Relaxed structures: Zr2CN

In Zr2CN, every N atom was replaced by O or P. Each began in the structure of Zr2CN, and the atoms and the lattice relaxed within its symmetry.

Zr2CN (R-3m), relaxed in PBEsol (VASP):
{"group": "R-3m", "cell": {"a": 3.265, "c": 15.99}, "sites": [["C", "3b", 0, 0, 0.5], ["N", "3a", 0, 0, 0], ["Zr", "6c", 0, 0, 0.2494]]}

Zr2CO (R-3m), relaxed in PBEsol (VASP):
{"group": "R-3m", "cell": {"a": 3.259, "c": 16.111}, "sites": [["C", "3b", 0, 0, 0.5], ["O", "3a", 0, 0, 0], ["Zr", "6c", 0, 0, 0.2442]]}

Zr2CO (R-3m), relaxed in LDA (ABINIT):
{"group": "R-3m", "cell": {"a": 3.238, "c": 15.954}, "sites": [["C", "3b", 0, 0, 0.5], ["O", "3a", 0, 0, 0], ["Zr", "6c", 0, 0, 0.2448]]}

Zr2CP (R-3m), relaxed in LDA (ABINIT):
{"group": "R-3m", "cell": {"a": 3.426, "c": 17.684}, "sites": [["C", "3b", 0, 0, 0.5], ["P", "3a", 0, 0, 0], ["Zr", "6c", 0, 0, 0.2378]]}

Zr2CO (R-3m), held on the lattice of Zr2CN, relaxed in PBEsol (VASP):
{"group": "R-3m", "cell": {"a": 3.265, "c": 15.99}, "sites": [["C", "3b", 0, 0, 0.5], ["O", "3a", 0, 0, 0], ["Zr", "6c", 0, 0, 0.2444]]}

Zr2CO (R-3m), held on the lattice of Zr2CN, relaxed in LDA (ABINIT):
{"group": "R-3m", "cell": {"a": 3.245, "c": 15.891}, "sites": [["C", "3b", 0, 0, 0.5], ["O", "3a", 0, 0, 0], ["Zr", "6c", 0, 0, 0.2449]]}
